Relaxed structures: MgCd4Se5

A uniaxial stress strained MgCd4Se5 along [110]. Positive strain is tensile. Indices refer to the conventional cell of the ordered crystal (I-4m2). On the cubic axes of the simpler crystal in which Mg and Cd aren't told apart, [110] is of the type <100>. The atoms and the rest of the lattice relaxed, so that the only stress is the imposed one.

MgCd4Se5 (I-4m2), -1% uniaxial strain along [110], relaxed in PBEsol (VASP):
{"group": "F222", "cell": {"a": 6.011, "b": 6.097, "c": 30.293}, "sites": [["Cd", "8g", 0, 0, 0.0979], ["Cd", "8g", 0, 0, 0.3007], ["Mg", "4b", 0, 0, 0.5], ["Se", "4c", 0.25, 0.25, 0.25], ["Se", "8h", 0.25, 0.25, 0.0471], ["Se", "8h", 0.25, 0.25, 0.6486]]}

MgCd4Se5 (I-4m2), +1% uniaxial strain along [110], relaxed in PBEsol (VASP):
{"group": "F222", "cell": {"a": 6.048, "b": 6.133, "c": 30.029}, "sites": [["Cd", "8g", 0, 0, 0.0979], ["Cd", "8g", 0, 0, 0.3007], ["Mg", "4b", 0, 0, 0.5], ["Se", "4d", 0.25, 0.25, 0.75], ["Se", "8h", 0.25, 0.25, 0.1486], ["Se", "8h", 0.25, 0.25, 0.547]]}

MgCd4Se5 (I-4m2), +2% uniaxial strain along [110], relaxed in PBEsol (VASP):
{"group": "F222", "cell": {"a": 6.023, "b": 6.194, "c": 29.899}, "sites": [["Cd", "8g", 0, 0, 0.0979], ["Cd", "8g", 0, 0, 0.3007], ["Mg", "4b", 0, 0, 0.5], ["Se", "4d", 0.25, 0.25, 0.75], ["Se", "8h", 0.25, 0.25, 0.1486], ["Se", "8h", 0.25, 0.25, 0.547]]}

MgCd4Se5 (I-4m2), +2% uniaxial strain along [110], other dimensions held, relaxed in PBEsol (VASP):
{"group": "F222", "cell": {"a": 6.072, "b": 6.194, "c": 30.161}, "sites": [["Cd", "8g", 0, 0, 0.098], ["Cd", "8g", 0, 0, 0.3007], ["Mg", "4b", 0, 0, 0.5], ["Se", "4d", 0.25, 0.25, 0.75], ["Se", "8h", 0.25, 0.25, 0.1487], ["Se", "8h", 0.25, 0.25, 0.5471]]}
